Relaxed structures: K2SiH6

In K2SiH6, every Si atom was replaced by Ge or Sn. Each began in the structure of K2SiH6, and the atoms and the lattice relaxed within its symmetry.

K2SiH6 (P-3m1), relaxed in LDA (VASP):
{"group": "P-3m1", "cell": {"a": 5.203, "c": 4.253}, "sites": [["H", "6i", 0.1479, 0.2958, 0.2154], ["K", "2d", "1/3", "2/3", 0.7296], ["Si", "1a", 0, 0, 0]]}

K2SiH6 (P-3m1), relaxed in r2SCAN+D3(BJ) (our DFT code):
{"group": "P-3m1", "cell": {"a": 5.286, "c": 4.383}, "sites": [["H", "6i", 0.1442, 0.2884, 0.2073], ["K", "2d", "1/3", "2/3", 0.7254], ["Si", "1a", 0, 0, 0]]}

K2SiH6 (P-3m1), relaxed in rMS-RPBEl (VASP):
{"group": "P-3m1", "cell": {"a": 5.522, "c": 4.944}, "sites": [["H", "6i", 0.1386, 0.2772, 0.187], ["K", "2d", "1/3", "2/3", 0.7517], ["Si", "1a", 0, 0, 0]]}

K2GeH6 (P-3m1), relaxed in PBEsol (our DFT code):
{"group": "P-3m1", "cell": {"a": 5.388, "c": 4.416}, "sites": [["Ge", "1a", 0, 0, 0], ["H", "6i", 0.15, 0.3001, 0.2182], ["K", "2d", "1/3", "2/3", 0.7357]]}

K2GeH6 (P-3m1), relaxed in rMS-RPBEl (VASP):
{"group": "P-3m1", "cell": {"a": 5.639, "c": 4.93}, "sites": [["Ge", "1a", 0, 0, 0], ["H", "6i", 0.1427, 0.2854, 0.1964], ["K", "2d", "1/3", "2/3", 0.7483]]}

K2SnH6 (P-3m1), relaxed in PBEsol (our DFT code):
{"group": "P-3m1", "cell": {"a": 5.639, "c": 4.507}, "sites": [["H", "6i", 0.1598, 0.3195, 0.2323], ["K", "2d", "1/3", "2/3", 0.7284], ["Sn", "1a", 0, 0, 0]]}

K2SnH6 (P-3m1), relaxed in LDA (VASP):
{"group": "P-3m1", "cell": {"a": 5.532, "c": 4.389}, "sites": [["H", "6i", 0.1634, 0.3268, 0.2382], ["K", "2d", "1/3", "2/3", 0.7292], ["Sn", "1a", 0, 0, 0]]}

K2SnH6 (P-3m1), relaxed in r2SCAN+D3(BJ) (our DFT code):
{"group": "P-3m1", "cell": {"a": 5.639, "c": 4.524}, "sites": [["H", "6i", 0.1587, 0.3173, 0.2296], ["K", "2d", "1/3", "2/3", 0.7226], ["Sn", "1a", 0, 0, 0]]}

K2SnH6 (P-3m1), relaxed in rMS-RPBEl (VASP):
{"group": "P-3m1", "cell": {"a": 5.897, "c": 4.903}, "sites": [["H", "6i", 0.1525, 0.305, 0.2156], ["K", "2d", "1/3", "2/3", 0.7299], ["Sn", "1a", 0, 0, 0]]}

K2GeH6 (P-3m1), held on the lattice of K2SiH6, relaxed in r2SCAN (our DFT code):
{"group": "P-3m1", "cell": {"a": 5.336, "c": 4.472}, "sites": [["Ge", "1a", 0, 0, 0], ["H", "6i", 0.1498, 0.2996, 0.2131], ["K", "2d", "1/3", "2/3", 0.7273]]}

K2GeH6 (P-3m1), held on the lattice of K2SiH6, relaxed in PBEsol (our DFT code):
{"group": "P-3m1", "cell": {"a": 5.296, "c": 4.405}, "sites": [["Ge", "1a", 0, 0, 0], ["H", "6i", 0.1523, 0.3046, 0.2181], ["K", "2d", "1/3", "2/3", 0.7317]]}

K2GeH6 (P-3m1), held on the lattice of K2SiH6, relaxed in rMS-RPBEl (VASP):
{"group": "P-3m1", "cell": {"a": 5.523, "c": 4.946}, "sites": [["Ge", "1a", 0, 0, 0], ["H", "6i", 0.1453, 0.2905, 0.1957], ["K", "2d", "1/3", "2/3", 0.7427]]}
